Relaxed structures: BaSrNb2O6

One point defect at a time was put into BaSrNb2O6: Nb vacancy; O interstitial. The perfect cell has 30 atoms. Its lattice was held, and the atoms relaxed.

A neutral Nb vacancy in BaSrNb2O6 (Fm-3m), 30-atom cell, relaxed in PBEsol (VASP):
29
Lattice="-4.051 2.8645 -2.8645 4.051 2.8645 -2.8645 0 -5.7292 -11.4582" pbc="T T T"
O 0.114 -0.093 -14.36
Sr 0.048 -2.606 -13.981
O -2.01 -1.579 -12.866
O 2.089 -1.2 -12.813
Ba 0.008 -0.126 -11.603
Nb -2.026 -2.885 -11.454
O -0.1 -2.895 -11.504
Ba 0.021 -5.62 -11.322
O -2.077 -1.26 -10.072
O 1.877 -1.446 -9.732
Sr 0.109 -3.129 -8.967
Nb -2.001 0.018 -8.612
Nb 2.05 -0.025 -8.646
Sr 0.043 2.858 -8.604
O -0.029 0.109 -8.548
O 1.925 1.581 -7.258
O -2.014 -1.471 -7.225
O -2.105 1.295 -7.084
O 2.084 -1.252 -6.982
O -0.004 2.83 -5.771
O -0.009 -2.817 -5.684
Ba 0.003 -0.002 -5.737
Nb 2.056 2.834 -5.721
Nb -1.999 2.887 -5.69
O 2.086 1.248 -4.498
O 2.015 4.113 -4.254
O -1.997 1.491 -4.225
O -0.022 -0.139 -2.933
O 1.865 1.47 -1.774

A neutral O interstitial in BaSrNb2O6 (Fm-3m), 30-atom cell, relaxed in PBEsol (VASP):
{"group": "C2/m", "cell": {"a": 8.102, "b": 8.102, "c": 12.811, "beta": 108.43}, "sites": [["Ba", "2c", 0, 0, 0.5], ["Ba", "4i", 0.1532, 0.5, 0.8324], ["Nb", "4g", 0, 0.2198, 0], ["Nb", "8j", 0.1674, 0.2482, 0.3337], ["O", "2b", 0, 0.5, 0], ["O", "4e", 0.25, 0.25, 0], ["O", "4f", 0.25, 0.25, 0.5], ["O", "4i", 0.0158, 0, 0.0875], ["O", "4i", 0.1674, 0.5, 0.3416], ["O", "4i", 0.174, 0, 0.3364], ["O", "8j", 0.081, 0.2478, 0.6644], ["O", "8j", 0.0918, 0.2702, 0.1699], ["Sr", "2d", 0, 0.5, 0.5], ["Sr", "4i", 0.2065, 0, 0.8357]]}
